Relaxed structures: In3Al2P5

In In3Al2P5, every Al atom was replaced by B, Sc or Ga. Each began in the structure of In3Al2P5, and the atoms and the lattice relaxed within its symmetry.

In3B2P5 (R-3m), unstable to distortion according to a learned potential, relaxed in PBEsol (VASP):
{"group": "R-3m", "cell": {"a": 3.293, "c": 58.71}, "sites": [["B", "6c", 0, 0, 0.3828], ["In", "3a", 0, 0, 0], ["In", "6c", 0, 0, 0.1994], ["P", "3b", 0, 0, 0.5], ["P", "6c", 0, 0, 0.103], ["P", "6c", 0, 0, 0.2817]]}

In3Sc2P5 (R-3m), relaxed in PBEsol (VASP):
{"group": "R-3m", "cell": {"a": 3.821, "c": 46.566}, "sites": [["In", "3a", 0, 0, 0], ["In", "6c", 0, 0, 0.2008], ["P", "3b", 0, 0, 0.5], ["P", "6c", 0, 0, 0.0983], ["P", "6c", 0, 0, 0.2993], ["Sc", "6c", 0, 0, 0.3999]]}

In3Ga2P5 (R-3m), unstable to distortion according to a learned potential, relaxed in r2SCAN (VASP):
{"group": "R-3m", "cell": {"a": 3.776, "c": 46.44}, "sites": [["Ga", "6c", 0, 0, 0.399], ["In", "3a", 0, 0, 0], ["In", "6c", 0, 0, 0.2016], ["P", "3b", 0, 0, 0.5], ["P", "6c", 0, 0, 0.0959], ["P", "6c", 0, 0, 0.2975]]}

In3Ga2P5 (R-3m), unstable to distortion according to a learned potential, relaxed in PBEsol (VASP):
{"group": "R-3m", "cell": {"a": 3.752, "c": 46.16}, "sites": [["Ga", "6c", 0, 0, 0.3991], ["In", "3a", 0, 0, 0], ["In", "6c", 0, 0, 0.2017], ["P", "3b", 0, 0, 0.5], ["P", "6c", 0, 0, 0.0957], ["P", "6c", 0, 0, 0.2974]]}

In3Ga2P5 (R-3m), held on the lattice of In3Al2P5, relaxed in r2SCAN (VASP):
{"group": "R-3m", "cell": {"a": 3.76, "c": 46.156}, "sites": [["Ga", "6c", 0, 0, 0.3992], ["In", "3a", 0, 0, 0], ["In", "6c", 0, 0, 0.2016], ["P", "3b", 0, 0, 0.5], ["P", "6c", 0, 0, 0.0959], ["P", "6c", 0, 0, 0.2975]]}

In3Ga2P5 (R-3m), held on the lattice of In3Al2P5, relaxed in PBEsol (VASP):
{"group": "R-3m", "cell": {"a": 3.746, "c": 45.849}, "sites": [["Ga", "6c", 0, 0, 0.3991], ["In", "3a", 0, 0, 0], ["In", "6c", 0, 0, 0.2017], ["P", "3b", 0, 0, 0.5], ["P", "6c", 0, 0, 0.0957], ["P", "6c", 0, 0, 0.2974]]}
